Relaxed structures from a DFT study of Cl on O's site in GeO2 (P3121)

They can include metastable forms and reference structures, such as a clean host or a free molecule. Learned potentials proposed many of the starting structures, and made any amorphous part.

A periodic cell (ClGe24O47, charge +1), relaxed in r2SCAN:
72
Lattice="-4.9875 -8.6387 0 -9.9751 0 0 0 0 -11.3487" pbc="T T T"
O -4.169 -4.617 -10.927
O -1.725 -0.377 -10.871
O -6.774 -0.255 -10.919
O -9.212 -4.723 -10.847
O -8.802 -7.369 -9.96
O -11.28 -2.993 -9.958
O -6.216 -2.821 -9.996
O -13.785 -7.236 -9.921
Ge -12.748 -8.597 -9.476
Ge -10.236 -4.319 -9.463
Ge -5.05 -4.03 -9.542
Ge -2.786 -0.08 -9.504
O -11.28 -5.649 -8.977
Cl -6.619 -5.525 -8.953
O -3.78 -1.435 -8.98
O -8.785 -1.306 -8.997
O -11.72 -8.277 -8.075
O -9.222 -3.929 -8.067
O -6.77 -8.439 -8.046
O -4.182 -3.951 -8.037
Ge -11.088 -6.712 -7.583
Ge -8.579 -2.361 -7.591
Ge -3.547 -2.378 -7.495
Ge -6.151 -7.006 -7.269
O -9.408 -6.925 -7.081
O -6.9 -2.614 -7.114
O -4.437 -7.007 -7.023
O -1.883 -2.647 -7.031
O -11.908 -6.017 -6.178
O -9.376 -1.661 -6.173
O -4.418 -1.671 -6.143
O -6.963 -6.118 -6.014
Ge -6.105 -1.926 -5.691
Ge -13.559 -6.254 -5.634
Ge -8.686 -6.263 -5.612
Ge -11.033 -1.919 -5.645
O -9.262 -4.671 -5.169
O -4.257 -4.691 -5.2
O -6.745 -0.36 -5.206
O -1.718 -0.328 -5.22
O -6.307 -2.992 -4.298
O -8.858 -7.353 -4.242
O -13.78 -7.317 -4.249
O -11.268 -2.948 -4.235
Ge -7.735 -8.637 -3.799
Ge -10.262 -4.31 -3.751
Ge -5.261 -4.311 -3.785
Ge -7.759 -0.033 -3.798
O -11.303 -5.659 -3.315
O -6.296 -5.644 -3.289
O -8.81 -1.362 -3.325
O -3.758 -1.361 -3.347
O -11.743 -8.307 -2.388
O -6.715 -8.284 -2.404
O -9.231 -3.983 -2.356
O -4.246 -3.946 -2.387
Ge -11.114 -6.732 -1.921
Ge -6.104 -6.712 -1.897
Ge -8.599 -2.402 -1.911
Ge -3.586 -2.384 -1.921
O -9.443 -6.999 -1.43
O -4.431 -6.927 -1.392
O -6.912 -2.596 -1.442
O -1.923 -2.644 -1.411
O -6.959 -6.054 -0.498
O -11.893 -6.009 -0.508
O -9.393 -1.709 -0.493
O -4.411 -1.629 -0.54
Ge -6.105 -1.791 -0.102
Ge -8.64 -6.302 -0.032
Ge -13.56 -6.235 -0.012
Ge -11.068 -1.948 -0.018

A periodic cell (ClGe24O47, charge -1), relaxed in r2SCAN:
72
Lattice="-4.9875 -8.6387 0 -9.9751 0 0 0 0 -11.3487" pbc="T T T"
Ge -3.711 -6.361 -11.312
Ge -5.989 -1.988 -11.248
O -9.684 -4.685 -11.027
O -6.734 -0.428 -10.87
O -1.735 -0.287 -10.926
O -4.424 -4.852 -10.775
O -8.945 -7.37 -10.121
O -11.49 -2.928 -9.971
O -13.757 -7.41 -9.889
O -5.815 -2.815 -9.724
Ge -7.693 -8.454 -9.509
Ge -10.464 -4.273 -9.475
Ge -7.675 -0.072 -9.423
Cl -7.552 -4.948 -9.274
Ge -5.253 -4.479 -9.222
O -11.384 -5.69 -8.968
O -8.701 -1.426 -8.96
O -3.708 -1.125 -8.92
O -6.568 -7.937 -8.272
O -11.629 -8.32 -8.043
O -4.038 -3.909 -8.018
O -9.67 -3.827 -7.947
Ge -5.735 -6.442 -7.726
Ge -11.031 -6.725 -7.575
Ge -3.568 -2.277 -7.608
Ge -8.653 -2.447 -7.526
O -9.315 -6.871 -7.201
O -1.899 -2.422 -7.085
O -6.988 -2.784 -7.037
O -4.306 -7.173 -6.902
O -6.757 -5.949 -6.282
O -4.481 -1.666 -6.215
O -11.784 -6.089 -6.107
O -9.348 -1.68 -6.095
Ge -8.42 -6.223 -5.811
Ge -6.117 -2.022 -5.695
Ge -13.456 -6.35 -5.598
Ge -11.033 -1.904 -5.642
O -4.129 -4.765 -5.153
O -9.105 -4.696 -5.215
O -6.77 -0.471 -5.175
O -1.657 -0.335 -5.136
O -8.746 -7.296 -4.426
O -6.234 -3.068 -4.275
O -11.211 -3.042 -4.304
O -13.658 -7.327 -4.134
Ge -7.78 -8.637 -3.838
Ge -10.155 -4.376 -3.829
Ge -5.199 -4.411 -3.799
Ge -7.713 -0.105 -3.732
O -3.8 -1.384 -3.416
O -6.249 -5.742 -3.331
O -11.282 -5.643 -3.336
O -8.736 -1.423 -3.193
O -11.649 -8.344 -2.376
O -6.881 -8.295 -2.36
O -9.163 -4.029 -2.401
O -4.243 -3.989 -2.37
Ge -3.612 -2.392 -1.972
Ge -11.156 -6.712 -1.931
Ge -6.211 -6.746 -1.874
Ge -8.572 -2.488 -1.783
O -9.473 -6.876 -1.486
O -1.935 -2.595 -1.473
O -4.576 -7.087 -1.32
O -6.935 -2.775 -1.192
O -12.058 -6.068 -0.557
O -7.064 -5.951 -0.557
O -4.411 -1.641 -0.601
O -9.458 -1.774 -0.436
Ge -8.745 -6.155 -0.042
Ge -1.194 -1.897 -0.028

A periodic cell (ClGe24O47, atomic moments summing to 0.8 μB), relaxed in r2SCAN:
72
Lattice="-4.9875 -8.6387 0 -9.9751 0 0 0 0 -11.3487" pbc="T T T"
Ge -3.684 -6.193 -11.328
O -4.334 -4.586 -10.956
O -6.865 -0.126 -10.961
O -9.353 -4.706 -10.9
O -1.762 -0.33 -10.883
O -11.382 -2.968 -9.974
O -6.188 -2.566 -9.983
O -8.815 -7.341 -9.945
O -13.785 -7.136 -9.831
Ge -5.248 -3.981 -9.586
Ge -10.321 -4.279 -9.482
Ge -7.723 -8.637 -9.437
Ge -12.731 -8.507 -9.433
Cl -6.973 -5.169 -9.106
O -3.754 -1.367 -8.991
O -8.785 -1.214 -8.979
O -11.302 -5.632 -8.942
O -11.608 -8.256 -8.095
O -4.277 -3.923 -8.123
O -9.339 -3.84 -8.087
O -6.701 -8.378 -8.027
Ge -11.001 -6.689 -7.554
Ge -3.583 -2.388 -7.561
Ge -8.617 -2.312 -7.604
Ge -5.831 -6.885 -7.474
O -9.302 -6.888 -7.142
O -6.941 -2.597 -7.136
O -1.941 -2.715 -7.042
O -14.193 -7.352 -6.801
O -4.443 -1.701 -6.185
O -6.769 -6.195 -6.075
O -11.783 -6.041 -6.106
O -9.406 -1.717 -6.148
Ge -8.473 -6.305 -5.686
Ge -11.068 -2.005 -5.659
Ge -6.114 -1.975 -5.704
Ge -13.432 -6.362 -5.559
O -4.178 -4.785 -5.203
O -9.126 -4.741 -5.181
O -1.724 -0.435 -5.185
O -6.746 -0.428 -5.149
O -6.29 -3.094 -4.35
O -8.806 -7.378 -4.315
O -11.23 -3.078 -4.269
O -13.626 -7.274 -4.057
Ge -10.189 -4.422 -3.81
Ge -5.237 -4.409 -3.838
Ge -2.768 -0.057 -3.817
Ge -7.722 -0.093 -3.717
O -3.798 -1.42 -3.406
O -11.263 -5.73 -3.324
O -6.281 -5.724 -3.315
O -8.826 -1.392 -3.293
O -6.781 -8.331 -2.386
O -9.221 -4.042 -2.374
O -4.291 -3.986 -2.4
O -11.688 -8.375 -2.315
Ge -3.663 -2.406 -1.953
Ge -6.158 -6.76 -1.893
Ge -11.165 -6.742 -1.881
Ge -8.656 -2.454 -1.888
O -9.502 -6.997 -1.381
O -6.965 -2.574 -1.405
O -2.004 -2.639 -1.417
O -4.518 -7.011 -1.298
O -4.467 -1.541 -0.633
O -7.025 -6.022 -0.547
O -12.011 -5.948 -0.546
O -9.474 -1.753 -0.493
Ge -6.152 -1.646 -0.145
Ge -8.681 -6.275 -0.007
Ge -1.188 -1.916 -0.032

A periodic cell (ClGe24O47, charge +1), relaxed in r2SCAN:
72
Lattice="-4.9875 -8.6387 0 -9.9751 0 0 0 0 -11.3487" pbc="T T T"
Ge -8.574 -6.292 -11.339
Ge -13.542 -6.229 -11.338
Ge -11 -1.937 -11.342
O -4.198 -4.643 -10.891
O -6.7 -0.294 -10.927
O -9.187 -4.724 -10.827
O -1.659 -0.365 -10.845
O -8.78 -7.397 -9.959
O -6.189 -2.853 -9.981
O -13.739 -7.271 -9.927
O -11.234 -2.992 -9.947
Ge -10.225 -4.344 -9.451
Ge -5.191 -4.216 -9.503
Ge -2.752 -0.094 -9.493
Ge -7.732 -0.008 -9.521
O -3.768 -1.466 -9.066
O -11.286 -5.672 -9.003
O -8.765 -1.354 -9.043
Cl -6.601 -5.675 -8.882
O -11.739 -8.318 -8.082
O -6.807 -8.594 -7.975
O -4.233 -3.985 -8.045
O -9.266 -3.942 -8.017
Ge -11.152 -6.736 -7.605
Ge -8.578 -2.374 -7.617
Ge -3.608 -2.41 -7.578
O -9.484 -6.929 -7.063
O -6.925 -2.618 -7.076
O -1.977 -2.748 -6.994
O -4.541 -7.216 -6.823
Ge -6.233 -7.59 -6.688
O -11.992 -6.019 -6.227
O -9.443 -1.623 -6.249
O -4.427 -1.611 -6.233
O -7.038 -6.215 -5.974
Ge -11.057 -2 -5.696
Ge -6.092 -1.872 -5.707
Ge -3.631 -6.275 -5.606
Ge -8.774 -6.229 -5.619
O -1.67 -0.271 -5.304
O -4.279 -4.69 -5.216
O -9.303 -4.627 -5.161
O -6.752 -0.312 -5.222
O -8.927 -7.362 -4.258
O -6.238 -2.907 -4.281
O -11.223 -2.866 -4.185
O -13.73 -7.259 -4.146
Ge -12.687 -8.628 -3.763
Ge -7.742 -8.562 -3.792
Ge -5.225 -4.255 -3.785
Ge -10.237 -4.256 -3.693
O -3.627 -1.379 -3.403
O -11.259 -5.616 -3.272
O -6.271 -5.575 -3.268
O -8.729 -1.34 -3.305
O -6.643 -8.224 -2.479
O -11.639 -8.286 -2.388
O -4.161 -3.922 -2.416
O -9.165 -3.944 -2.34
Ge -11.06 -6.704 -1.881
Ge -6.045 -6.66 -1.895
Ge -8.514 -2.37 -1.884
Ge -3.502 -2.368 -1.93
O -9.38 -6.948 -1.417
O -4.389 -6.932 -1.386
O -6.831 -2.603 -1.435
O -1.844 -2.618 -1.407
O -4.344 -1.588 -0.584
O -11.871 -5.993 -0.487
O -6.905 -6.045 -0.488
O -9.33 -1.679 -0.479
Ge -6.011 -1.839 -0.069

A periodic cell (ClGe24O47, charge -1), relaxed in r2SCAN:
72
Lattice="-4.9875 -8.6387 0 -9.9751 0 0 0 0 -11.3487" pbc="T T T"
Ge -8.67 -6.159 -11.34
Ge -5.962 -2.106 -11.202
O -9.555 -4.645 -11.02
O -1.703 -0.368 -10.911
O -4.201 -4.803 -10.771
O -6.664 -0.533 -10.818
O -8.994 -7.526 -10.26
O -13.695 -7.418 -9.968
O -11.402 -2.995 -9.975
O -5.987 -3.082 -9.742
Ge -7.74 -8.55 -9.56
Ge -10.319 -4.29 -9.43
Ge -7.663 -0.091 -9.44
Ge -5.068 -4.547 -9.219
O -11.26 -5.715 -8.972
Cl -7.849 -5.265 -8.98
O -8.712 -1.417 -8.956
O -3.785 -1.194 -8.939
O -6.626 -7.973 -8.321
O -11.685 -8.32 -8.019
O -3.91 -3.924 -8.001
Ge -5.973 -6.403 -7.787
O -9.745 -3.705 -7.843
Ge -3.551 -2.27 -7.57
Ge -11.07 -6.735 -7.542
Ge -8.673 -2.365 -7.471
O -4.424 -7.001 -7.056
O -1.873 -2.216 -7.092
O -9.405 -6.995 -7.035
O -7.011 -2.74 -6.991
O -6.817 -5.982 -6.233
O -4.468 -1.703 -6.168
O -11.898 -6.035 -6.148
O -9.34 -1.536 -6.057
Ge -13.585 -6.282 -5.684
Ge -8.486 -6.219 -5.736
Ge -6.123 -1.976 -5.661
Ge -1.055 -1.766 -5.615
O -9.135 -4.65 -5.23
O -4.248 -4.715 -5.177
O -6.727 -0.394 -5.186
O -1.679 -0.227 -5.062
O -8.752 -7.222 -4.292
O -11.229 -2.954 -4.325
O -13.73 -7.301 -4.239
O -6.254 -2.986 -4.213
Ge -12.684 -8.631 -3.767
Ge -10.159 -4.271 -3.839
Ge -5.23 -4.347 -3.761
Ge -7.763 -8.554 -3.721
O -11.26 -5.552 -3.335
O -3.788 -1.295 -3.288
O -6.293 -5.643 -3.229
O -8.686 -1.32 -3.182
O -11.609 -8.235 -2.427
O -4.179 -3.968 -2.392
O -9.136 -3.933 -2.439
O -6.798 -8.233 -2.285
Ge -11.022 -6.641 -1.966
Ge -3.555 -2.392 -1.917
Ge -6.141 -6.677 -1.8
Ge -8.502 -2.419 -1.807
O -9.331 -6.764 -1.535
O -1.864 -2.606 -1.48
O -4.457 -6.968 -1.379
O -6.869 -2.772 -1.237
O -11.885 -6.078 -0.531
O -4.343 -1.776 -0.468
O -6.941 -5.982 -0.387
O -9.383 -1.745 -0.436
Ge -13.534 -6.329 0
Ge -11.084 -1.956 -0.013

A periodic cell (ClGe24O47, charge -1), relaxed in r2SCAN:
72
Lattice="-4.9875 -8.6387 0 -9.9751 0 0 0 0 -11.3487" pbc="T T T"
Ge -3.642 -6.055 -11.315
O -9.259 -4.789 -10.852
O -4.126 -4.429 -10.862
O -1.89 -0.463 -10.929
O -6.766 -0.164 -10.928
O -6.448 -2.896 -10.196
O -8.933 -7.503 -10.019
O -11.232 -2.976 -9.956
O -13.759 -7.131 -9.92
Ge -3.159 -0.411 -9.687
Ge -12.688 -8.448 -9.458
Ge -5.062 -3.777 -9.48
Ge -10.211 -4.315 -9.446
O -4.163 -1.889 -9.396
Cl -6.49 -5.435 -9.024
O -8.752 -1.153 -9.004
O -11.269 -5.592 -8.888
O -11.582 -8.201 -8.099
O -9.165 -3.849 -8.113
O -2.582 -0.621 -8.035
O -4.224 -3.843 -7.925
Ge -8.531 -2.277 -7.659
Ge -3.446 -2.224 -7.607
Ge -10.98 -6.649 -7.493
Ge -5.904 -7.341 -7.387
O -6.847 -2.495 -7.214
O -9.271 -6.821 -7.136
O -4.153 -6.863 -7.049
O -1.941 -2.932 -6.9
O -9.371 -1.667 -6.232
O -4.383 -1.561 -6.225
O -6.684 -6.226 -6.066
O -11.709 -6.004 -6.023
Ge -6.03 -1.895 -5.762
Ge -8.384 -6.278 -5.698
Ge -11.004 -2.059 -5.684
Ge -13.436 -6.155 -5.629
O -9.054 -4.726 -5.159
O -1.645 -0.458 -5.237
O -6.711 -0.361 -5.201
O -4.066 -4.601 -5.063
O -6.302 -3.016 -4.417
O -8.734 -7.378 -4.339
O -13.713 -7.232 -4.233
O -11.083 -3.001 -4.197
Ge -2.677 -0.048 -3.865
Ge -12.737 -8.63 -3.827
Ge -10.123 -4.415 -3.795
Ge -5.266 -4.306 -3.814
O -3.702 -1.4 -3.398
O -8.844 -1.304 -3.387
O -11.248 -5.67 -3.302
O -6.324 -5.619 -3.299
O -6.658 -8.296 -2.454
O -11.778 -8.284 -2.376
O -9.156 -3.998 -2.366
O -4.401 -3.896 -2.324
Ge -8.634 -2.365 -1.993
Ge -11.153 -6.716 -1.884
Ge -6.116 -6.705 -1.92
Ge -3.651 -2.364 -1.927
O -6.936 -2.43 -1.57
O -9.472 -6.978 -1.444
O -4.453 -6.809 -1.351
O -2.01 -2.72 -1.398
O -4.503 -1.471 -0.653
O -9.457 -1.7 -0.571
O -7 -6.115 -0.519
O -11.938 -5.937 -0.508
Ge -11.111 -1.981 -0.058
Ge -6.183 -1.731 -0.139
Ge -8.659 -6.365 -0.005

A periodic cell (ClGe54O107, charge +1), relaxed in r2SCAN:
162
Lattice="7.4813 -4.3193 -11.3487 0 8.6387 -11.3487 7.4813 4.3193 11.3487" pbc="T T T"
O 7.912 5.704 -18.163
Ge 6.221 5.325 -18.01
O 7.977 2.658 -17.609
Ge 6.362 2.271 -17.066
O 5.791 4.001 -16.637
O 6.204 1.383 -15.572
O 8.709 5.681 -15.495
Ge 7.227 0.003 -15.105
Ge 9.746 4.314 -15.096
Ge 4.693 4.36 -15.13
O 8.697 2.971 -14.662
O 6.157 7.334 -14.632
O 11.167 7.293 -14.644
O 5.776 4.712 -13.807
O 8.243 0.365 -13.714
O 10.774 4.659 -13.706
Ge 8.886 1.936 -13.244
Ge 11.374 6.247 -13.234
Ge 6.381 6.282 -13.237
O 5.583 1.708 -12.757
O 3.064 6.015 -12.784
O 8.04 6.002 -12.744
O 8.069 2.681 -11.866
O 5.539 6.944 -11.839
O 10.541 6.945 -11.841
Ge 8.863 -1.918 -11.354
Ge 6.395 2.459 -11.378
Ge 3.86 6.707 -11.363
Ge 8.871 6.695 -11.345
O 8.23 -0.341 -10.884
O 10.733 3.948 -10.864
O 5.712 4.011 -10.909
O 3.227 8.279 -10.895
O 8.22 8.259 -10.873
O 13.259 8.256 -10.813
O 8.658 5.624 -9.958
O 3.658 5.656 -9.957
O 8.677 -2.957 -9.94
O 11.165 1.327 -9.95
O 6.241 1.446 -9.944
O 13.678 5.631 -9.939
Ge 7.267 0.098 -9.479
Ge 4.714 4.328 -9.48
Ge 9.691 4.283 -9.481
Ge 12.159 8.527 -9.467
Ge 2.214 8.638 -9.495
Ge 7.185 8.617 -9.487
O 8.658 2.947 -8.991
O 3.681 2.984 -9.001
O 11.128 7.166 -9.044
O 1.175 7.298 -9.017
O 6.146 7.287 -8.994
Cl 5.863 -1.362 -8.855
O 8.266 0.354 -8.058
O 5.718 4.676 -8.069
O 3.204 8.983 -8.073
O 8.184 8.985 -8.075
O 10.66 4.613 -8.037
O 13.113 8.671 -7.966
Ge 3.845 1.949 -7.578
Ge 8.871 1.932 -7.559
Ge 1.385 6.243 -7.621
Ge 6.345 6.247 -7.579
Ge 11.293 6.184 -7.582
O 5.514 1.694 -7.079
O 10.539 1.685 -7.064
O 3.036 6.023 -7.078
O 8.018 6.012 -7.084
O 12.945 5.88 -7.033
O 10.442 -1.698 -6.23
O 8.03 2.629 -6.172
O 13.03 2.614 -6.161
O 3.027 2.654 -6.176
O 5.53 6.958 -6.182
O 10.506 6.985 -6.221
O 5.416 -1.936 -5.958
Ge 1.352 2.423 -5.693
Ge 6.349 2.407 -5.697
Ge 11.357 2.388 -5.667
Ge 3.861 6.727 -5.681
Ge 8.841 6.723 -5.693
Ge 8.834 -1.98 -5.611
Ge 3.676 -1.943 -5.616
O 8.151 -0.41 -5.222
O 3.175 -0.339 -5.158
O 0.708 3.992 -5.199
O 5.72 3.977 -5.21
O 10.73 3.963 -5.194
O 3.214 8.294 -5.199
O 8.209 8.288 -5.202
O 11.153 1.341 -4.257
O 1.143 1.391 -4.267
O 6.167 1.359 -4.284
O 3.675 5.67 -4.279
O 8.697 5.676 -4.279
O 10.991 9.869 -4.269
O 6.151 9.968 -4.267
Ge 7.196 0.023 -3.797
Ge 12.19 0.003 -3.777
Ge 4.719 4.335 -3.799
Ge 9.716 4.327 -3.794
Ge 7.205 8.641 -3.791
Ge 2.167 0.062 -3.749
O 11.293 7.228 -3.392
O 3.673 3.006 -3.31
O 8.673 3.001 -3.301
O 13.642 3.013 -3.277
O 6.173 7.303 -3.305
O 8.647 11.649 -3.293
O 3.215 0.399 -2.377
O 8.231 0.367 -2.412
O 13.22 0.36 -2.388
O 5.733 4.681 -2.395
O 10.743 4.674 -2.396
O 8.236 9.004 -2.403
Ge 8.855 1.934 -1.905
Ge 13.838 1.929 -1.89
Ge 3.872 1.962 -1.899
Ge 6.371 6.246 -1.904
Ge 11.396 6.23 -1.92
Ge 8.863 10.57 -1.907
O 0.552 1.703 -1.401
O 5.543 1.698 -1.42
O 10.52 1.666 -1.399
O 3.075 6.008 -1.407
O 8.05 6.008 -1.434
O 5.567 10.344 -1.396
O 10.545 6.967 -0.562
O 8.036 2.621 -0.5
O 13.003 2.591 -0.486
O 3.051 2.651 -0.496
O 5.566 6.94 -0.492
O 8.066 11.254 -0.489
Ge 11.335 2.33 0.016
Ge 6.362 2.387 -0.013
Ge 3.893 6.701 -0.002
Ge 8.88 6.704 -0.042
Ge 6.399 11.008 0.011
O 10.728 3.903 0.516
O 5.73 3.953 0.479
O 8.245 8.264 0.471
O 11.139 1.234 1.404
O 6.159 1.322 1.382
O 8.687 5.652 1.363
Ge 4.718 4.308 1.883
Ge 9.695 4.312 1.888
Ge 7.229 8.603 1.874
O 3.671 2.976 2.357
O 8.633 2.987 2.356
O 6.172 7.287 2.369
O 5.725 4.664 3.291
O 10.664 4.703 3.311
O 8.226 8.987 3.287
Ge 3.835 1.913 3.755
Ge 8.781 1.926 3.755
Ge 6.349 6.234 3.777
O 5.495 1.679 4.281
O 10.456 1.699 4.272
O 8.028 6.019 4.263
O 7.99 2.62 5.17
Ge 6.32 2.383 5.675
O 5.692 3.954 6.151

A periodic cell (ClGe54O107, charge -1), relaxed in r2SCAN:
162
Lattice="7.4813 -4.3193 -11.3487 0 8.6387 -11.3487 7.4813 4.3193 11.3487" pbc="T T T"
O 5.846 5.007 -19.59
O 8.125 5.804 -18.256
O 8.13 2.592 -17.451
Ge 6.451 2.413 -16.959
O 5.819 3.978 -16.491
O 3.763 5.658 -15.715
O 6.203 1.359 -15.56
O 8.782 5.67 -15.497
Ge 7.21 -0.001 -15.074
Ge 4.771 4.346 -15.119
Ge 9.795 4.296 -15.095
O 8.743 2.955 -14.661
O 6.183 7.278 -14.652
O 11.156 7.29 -14.669
O 8.218 0.359 -13.667
O 5.755 4.697 -13.694
O 10.801 4.665 -13.689
Ge 8.879 1.932 -13.229
Ge 6.393 6.264 -13.219
Ge 11.379 6.27 -13.241
O 3.054 6.012 -12.745
O 8.064 6.048 -12.718
O 5.531 1.606 -12.538
O 8.06 2.709 -11.886
O 10.561 6.996 -11.854
O 5.554 6.958 -11.83
Ge 13.856 6.795 -11.35
Ge 8.738 -1.969 -11.31
Ge 11.357 2.427 -11.33
Ge 3.885 6.696 -11.342
Ge 8.892 6.782 -11.342
Ge 6.467 2.353 -11.216
O 5.752 3.932 -10.851
O 8.209 8.333 -10.871
O 13.22 8.368 -10.906
O 7.993 -0.481 -10.774
O 10.777 4.015 -10.849
O 3.254 8.264 -10.849
O 8.663 -3.033 -9.897
O 11.139 1.372 -9.93
O 3.716 5.64 -9.937
O 8.763 5.762 -9.911
O 13.675 5.757 -9.931
O 6.589 1.515 -9.695
Ge 12.225 8.818 -9.502
Ge 4.76 4.304 -9.448
Ge 9.804 4.427 -9.427
Ge 2.267 8.626 -9.429
Ge 7.23 8.67 -9.438
Cl 4.871 -0.633 -9.246
Ge 7.153 -0.157 -9.216
O 3.702 2.978 -8.974
O 6.219 7.311 -8.953
O 8.729 3.141 -8.937
O 1.24 7.284 -8.942
O 11.258 7.469 -8.904
O 10.845 4.81 -8.059
O 3.312 9.001 -8.055
O 8.394 0.376 -8.019
O 5.773 4.678 -8.046
O 8.247 9.03 -8.039
Ge 6.677 -2.127 -7.718
Ge 8.87 2 -7.602
Ge 6.413 6.244 -7.561
Ge 3.759 1.942 -7.548
Ge 1.419 6.232 -7.539
Ge 11.443 6.379 -7.54
O 10.552 1.838 -7.092
O 3.099 5.993 -7.071
O 8.092 6.034 -7.065
O 5.417 1.605 -7.045
O 13.109 6.113 -7.044
O 5.679 -1.634 -6.262
O 7.967 2.641 -6.217
O 5.588 6.92 -6.153
O 10.607 -1.706 -6.114
O 3.01 2.711 -6.144
O 13.009 2.716 -6.131
O 10.578 7.011 -6.129
Ge 4.024 -1.917 -5.77
Ge 6.312 2.349 -5.713
Ge 1.343 2.408 -5.665
Ge 11.335 2.464 -5.652
Ge 3.912 6.692 -5.666
Ge 8.898 6.758 -5.668
Ge 8.936 -1.985 -5.61
O 3.333 -0.381 -5.208
O 8.274 -0.407 -5.176
O 5.679 3.909 -5.196
O 3.304 8.269 -5.17
O 8.226 8.313 -5.186
O 0.75 3.97 -5.118
O 10.695 4.018 -5.144
O 1.19 1.27 -4.325
O 6.178 1.306 -4.295
O 11.128 1.341 -4.304
O 3.696 5.651 -4.257
O 6.176 9.991 -4.266
O 8.689 5.737 -4.244
Ge 2.256 -0.051 -3.853
Ge 7.214 -0.032 -3.821
Ge 12.164 0.006 -3.817
Ge 4.699 4.286 -3.78
Ge 7.216 8.655 -3.777
Ge 9.702 4.391 -3.733
O 3.623 2.993 -3.271
O 13.644 2.978 -3.292
O 8.607 3.08 -3.303
O 6.147 7.337 -3.304
O 8.695 11.583 -3.337
O 11.239 7.334 -3.213
O 3.178 0.349 -2.395
O 8.177 0.389 -2.404
O 13.136 0.363 -2.391
O 5.73 4.676 -2.397
O 10.753 4.733 -2.361
O 8.219 9.011 -2.367
Ge 3.762 1.921 -1.873
Ge 13.73 1.932 -1.868
Ge 8.765 1.977 -1.929
Ge 6.338 6.256 -1.918
Ge 8.864 10.582 -1.892
Ge 11.395 6.278 -1.798
O 10.446 1.775 -1.482
O 8.024 6.065 -1.455
O 5.427 1.678 -1.37
O 3.067 6.019 -1.375
O 5.572 10.381 -1.395
O 0.425 1.644 -1.348
O 2.917 2.621 -0.49
O 7.916 2.625 -0.528
O 12.859 2.678 -0.537
O 5.552 6.936 -0.489
O 8.054 11.315 -0.503
O 10.487 6.971 -0.448
Ge 6.272 2.371 0.013
Ge 11.174 2.485 -0.03
Ge 8.792 6.764 -0.026
O 10.246 3.963 0.32
O 5.663 3.949 0.501
O 8.187 8.346 0.47
O 10.972 1.255 1.232
O 6.128 1.316 1.422
O 8.463 5.74 1.376
Ge 4.69 4.358 1.917
Ge 9.481 4.388 1.871
Ge 7.197 8.709 1.888
O 3.678 3.01 2.419
O 8.536 2.996 2.395
O 6.101 7.422 2.385
O 5.71 4.772 3.294
O 8.224 9.01 3.299
O 10.249 4.862 3.402
Ge 3.91 1.939 3.805
Ge 8.876 1.97 3.795
Ge 6.303 6.357 3.782
O 10.572 1.759 4.21
O 5.598 1.731 4.266
O 7.968 6.122 4.272
O 8.078 2.64 5.223
Ge 6.395 2.416 5.689
O 5.744 3.98 6.163

A periodic cell (ClGe24O47, charge +1), relaxed in r2SCAN:
72
Lattice="-4.9875 -8.6387 0 -9.9751 0 0 0 0 -11.3487" pbc="T T T"
O -4.21 -4.682 -10.931
O -1.713 -0.377 -10.887
O -6.713 -0.306 -10.919
O -9.184 -4.718 -10.837
O -8.81 -7.384 -9.976
O -11.261 -2.991 -9.973
O -6.193 -2.882 -10
O -13.743 -7.278 -9.935
Ge -10.229 -4.323 -9.468
Ge -5.098 -4.157 -9.53
Ge -2.791 -0.094 -9.529
Ge -7.724 -0.003 -9.498
O -11.282 -5.655 -9.008
O -3.791 -1.452 -9.034
O -8.757 -1.341 -9.015
Cl -6.63 -5.599 -8.879
O -11.702 -8.295 -8.088
O -4.163 -3.993 -8.062
O -6.794 -8.504 -8.045
O -9.25 -3.937 -8.048
Ge -11.108 -6.713 -7.61
Ge -8.582 -2.375 -7.592
Ge -3.57 -2.402 -7.552
Ge -6.204 -7.175 -7.106
O -9.431 -6.889 -7.085
O -6.912 -2.631 -7.095
O -4.48 -7.099 -6.956
O -1.914 -2.669 -7.04
O -11.945 -6.013 -6.219
O -4.42 -1.67 -6.198
O -9.402 -1.638 -6.204
O -7.005 -6.144 -5.958
Ge -11.06 -1.899 -5.688
Ge -6.095 -1.913 -5.7
Ge -13.577 -6.261 -5.637
Ge -8.745 -6.23 -5.601
O -1.716 -0.261 -5.304
O -4.293 -4.7 -5.226
O -9.279 -4.624 -5.162
O -6.737 -0.344 -5.227
O -8.914 -7.356 -4.255
O -6.275 -2.956 -4.286
O -13.741 -7.284 -4.215
O -11.26 -2.869 -4.231
Ge -7.732 -8.594 -3.843
Ge -5.246 -4.292 -3.786
Ge -7.716 -0.006 -3.794
Ge -10.264 -4.237 -3.736
O -3.7 -1.357 -3.397
O -11.288 -5.605 -3.314
O -8.758 -1.337 -3.315
O -6.294 -5.598 -3.25
O -6.693 -8.258 -2.463
O -11.675 -8.277 -2.408
O -9.218 -3.938 -2.353
O -4.182 -3.934 -2.424
Ge -3.533 -2.367 -1.959
Ge -11.074 -6.694 -1.935
Ge -6.079 -6.707 -1.895
Ge -8.554 -2.372 -1.899
O -9.398 -6.937 -1.453
O -4.41 -6.971 -1.403
O -6.872 -2.609 -1.441
O -1.873 -2.63 -1.437
O -4.363 -1.632 -0.573
O -6.914 -6.089 -0.466
O -11.878 -6.009 -0.517
O -9.361 -1.681 -0.488
Ge -6.04 -1.845 -0.089
Ge -13.541 -6.272 -0.024
Ge -8.607 -6.292 -0.022
Ge -11.037 -1.942 -0.028
